Relaxed structures: CeNi2As2

In CeNi2As2, every As atom was replaced by Si, Ga or Bi. Each began in the structure of CeNi2As2, and the atoms and the lattice relaxed within its symmetry.

CeNi2Ga2 (I4/mmm), spin-polarized, unstable to distortion according to a learned potential, relaxed in PBEsol (VASP):
{"group": "I4/mmm", "cell": {"a": 4.133, "c": 9.556}, "sites": [["Ce", "2a", 0, 0, 0], ["Ga", "4e", 0, 0, 0.3675], ["Ni", "4d", 0, 0.5, 0.25]]}

CeNi2Si2 (I4/mmm), held on the lattice of CeNi2As2, relaxed in PBEsol (VASP):
{"group": "I4/mmm", "cell": {"a": 4.005, "c": 9.999}, "sites": [["Ce", "2a", 0, 0, 0], ["Ni", "4d", 0, 0.5, 0.25], ["Si", "4e", 0, 0, 0.3712]]}
